Crystal record: Y3Co2In3 (P-62m)

Y3Co2In3 was built from Y3Cu2In3 (P-62m) by replacing Cu by Co.

Our DFT code relaxed the cell in PBEsol, with our DFT code's soft PAW datasets, plane waves to 420 eV, Gaussian smearing of 0.1 eV. That geometry also served for r2SCAN (VASP). A copy was also relaxed with the hybrid HSE06 (our DFT code) and the machine-learned potential SevenNet-l3i5.

Computing times, on virtual CPUs of a shared AMD EPYC server
Method | k-points | One run
PBEsol (our DFT code) | 5×5×9 | 27 s on 1 CPU
r2SCAN (VASP) | 5×5×9 | not given
HISS (our DFT code) | 4×4×7 | 85 s on 2 CPUs
HSE06 (our DFT code) | 4×4×7 | 80 s on 2 CPUs
SevenNet-l3i5 | n/a | under 1 s on 1 CPU
PBEsol+DMFT (w2dynamics) | 10×6×6 | not given
One run is the wall time to compute the 8-atom cell from scratch, at fixed geometry with those k-points, plus any analysis of its bands, orbitals and charges, which differs between methods. DMFT's k-points and times are for primitive cells, which can have fewer atoms, and one run covers its bands and all the iterations of its loop.

The properties listed below are for a state with no moment on Co. HSE06 tends to make a metal's bands too wide and its moments too large, so a GGA is often nearer to measurement. The density of states is a broadened average over interpolated bands, and can be 20% or more from the value at the Fermi level itself.

The crystal is hexagonal (P-62m). Its primitive cell in fractional coordinates:
a, b, c = 7.258, 7.258, 3.699 Å; α, β, γ = 90°, 90°, 120°
Co 0.6667 0.3333 0.5
Co 0.3333 0.6667 0.5
Y 0 0.5825 0
Y 0.5825 0 0
Y 0.4175 0.4175 0
In 0 0.2429 0.5
In 0.2429 0 0.5
In 0.7571 0.7571 0.5

Property | Method and value
Formation energy (eV/atom) | PBEsol gives −0.357, HSE06 gives −0.228, SevenNet-l3i5 gives −0.348
Volume per atom (Å³) | PBEsol gives 21.09, HSE06 gives 21.65, SevenNet-l3i5 gives 22.21
Bulk modulus (GPa) | SevenNet-l3i5 gives 69
Density of states at E_F (states/eV per atom) | PBEsol gives 0.87, HSE06 gives 0.47, r2SCAN gives 0.80
Highest phonon at Γ (cm⁻¹) | HSE06 gives 178, SevenNet-l3i5 gives 157

It has no band gap in PBEsol, and the states at the Fermi level are mainly Co d, Y d and In p. It has none in HISS or HSE06 either. Dynamical mean-field theory (PBEsol+DMFT in w2dynamics; U = 7.3 eV and J = 0.88 eV on Co d) describes the paramagnet at 600 K. Such results depend on U and J. The paramagnet is a Fermi liquid. It has a mass enhancement of 1.4 and no large unscreened d moment.

At 0 K, HSE06 finds no imaginary vibration at the zone centre.